Crystal record: Cs2SCl6 (Fm-3m)

This crystal was built from Cs2TeCl6 (Fm-3m) by replacing Te by S.

We optimised the atoms and lattice with plane-wave r2SCAN in VASP, keeping the symmetry. We then ran the hybrid HSE06 (VASP) on the result.

Computing times, on virtual CPUs of a shared AMD EPYC server
Method | k-points | One run
r2SCAN (VASP) | 4×4×4 | 95 s on 1 CPU
SCAN (VASP) | 4×4×4 | 2 min on 1 CPU
mBEEF (VASP) | 4×4×4 | 89 s on 1 CPU
DD-r2SCANH (VASP) | 2×2×2 | 2.2 min on 1 CPU
HSE06 (VASP) | 2×2×2 | 1.9 min on 1 CPU
HSE06+BSE (VASP) | 4×4×4 | 8.2 min on 16 CPUs
One run is the wall time to compute the 9-atom cell from scratch, at fixed geometry with those k-points, plus any analysis of its bands, orbitals and charges, which differs between methods. One run of DD-r2SCANH (VASP) leaves out the run for its permittivity. The time of a method with +BSE in its name includes its semilocal bands and screening, but not the run whose gap it borrows.

The formation energy's elemental references include the S8 molecule. For the thermal conductivity, force constants were fitted to randomly displaced supercells, with k-meshes of their own, for the phonons' Boltzmann equation with three-phonon, four-phonon and isotope scattering. The crystal is perfect, ordered and at its 0 K volume, and conduction and scattering by electrons are left out. With r2SCAN or PBEsol, half of about 90 measured crystals came within a fifth and nine in ten within a factor of 2, not counting the softest and most anharmonic, for which no value is given. Heat that tunnels between modes is added, by Wigner's formula. Where no program gave Born charges under r2SCAN, PBEsol's were used, which in eleven tests changed a value by up to 4%. A learned potential lacks long-range dipole forces, and is typically 10 to 25% from DFT.

data_Cs2SCl6
_symmetry_space_group_name_H-M 'Fm-3m'
_symmetry_Int_Tables_number 225
_cell_length_a 10.288
_cell_length_b 10.288
_cell_length_c 10.288
_cell_angle_alpha 90
_cell_angle_beta 90
_cell_angle_gamma 90
loop_
_atom_site_label
_atom_site_fract_x
_atom_site_fract_y
_atom_site_fract_z
Cl1 0 0 0.2272
S1 0 0 0
Cs1 0.25 0.25 0.25

Band gap (eV): r2SCAN gives 2.49, HSE06 gives 3.06
Formation energy (eV/atom): r2SCAN gives −1.213
Volume per atom (Å³): r2SCAN gives 30.25
Mean lattice thermal conductivity at 300 K (W/(m K)): r2SCAN gives 0.829

In r2SCAN the gap is indirect; the valence edge is mainly Cl p; the conduction edge is mainly S p and Cl p. The machine-learned potential PET-OMAD-S disagrees on the mean lattice thermal conductivity at 300 K, giving 0.544 W/(m K). The hybrid DD-r2SCANH in the program VASP disagrees on the band gap, giving 4.07 eV. Excitons were added by the Bethe-Salpeter equation (HSE06+BSE, in VASP), on r2SCAN bands moved rigidly to the gap of HSE06. In tests, such excitons' binding energies lay 10 to 90% above those of published calculations. The ions are held still. In a polar crystal their screening weakens the real binding, at times severalfold if it is well under 1 eV. HSE06's gap is often 1 to 3 eV too narrow in a wide-gap crystal, and about 1 eV in a thin film, which puts the excitons too low by as much, and an index up to 15% too high. In HSE06+BSE, the lowest direct exciton's binding energy is 1.27 eV and the lowest bright exciton's energy is 2.39 eV. The binding energy counts from the smallest direct gap, and that exciton is dark or weak.

At 0 K, r2SCAN finds no imaginary vibration at the zone centre.